Relaxed structures: Cd8S3O2SeTe2

In Cd8S3O2SeTe2, every Cd atom was replaced by Mg, Zn, Hg or Pb. Each began in the structure of Cd8S3O2SeTe2, and the atoms and the lattice relaxed within its symmetry.

Cd8S3O2SeTe2 (Pmm2), relaxed in PBEsol (VASP):
{"group": "Pmm2", "cell": {"a": 4.13, "b": 8.371, "c": 11.472}, "sites": [["Cd", "1a", 0, 0, 0.5141], ["Cd", "1a", 0, 0, 0.9512], ["Cd", "1b", 0, 0.5, 0.4958], ["Cd", "1b", 0, 0.5, 0.9758], ["Cd", "2h", 0.5, 0.2279, 0.7545], ["Cd", "2h", 0.5, 0.2878, 0.2819], ["O", "1c", 0.5, 0, 0.8577], ["O", "1d", 0.5, 0.5, 0.3975], ["S", "1d", 0.5, 0.5, 0.8537], ["S", "2g", 0, 0.2535, 0.6285], ["Se", "1c", 0.5, 0, 0.3799], ["Te", "2g", 0, 0.244, 0.1223]]}

Hg8S3O2SeTe2 (Pmm2), held on the lattice of Cd8S3O2SeTe2, relaxed in PBEsol (VASP):
{"group": "Pmm2", "cell": {"a": 4.13, "b": 8.371, "c": 11.471}, "sites": [["Hg", "1a", 0, 0, 0.4997], ["Hg", "1a", 0, 0, 0.9437], ["Hg", "1b", 0, 0.5, 0.5143], ["Hg", "1b", 0, 0.5, 0.9849], ["Hg", "2h", 0.5, 0.2341, 0.7534], ["Hg", "2h", 0.5, 0.3012, 0.2799], ["O", "1c", 0.5, 0, 0.857], ["O", "1d", 0.5, 0.5, 0.4071], ["S", "1d", 0.5, 0.5, 0.8588], ["S", "2g", 0, 0.2447, 0.6268], ["Se", "1c", 0.5, 0, 0.3663], ["Te", "2g", 0, 0.2373, 0.124]]}
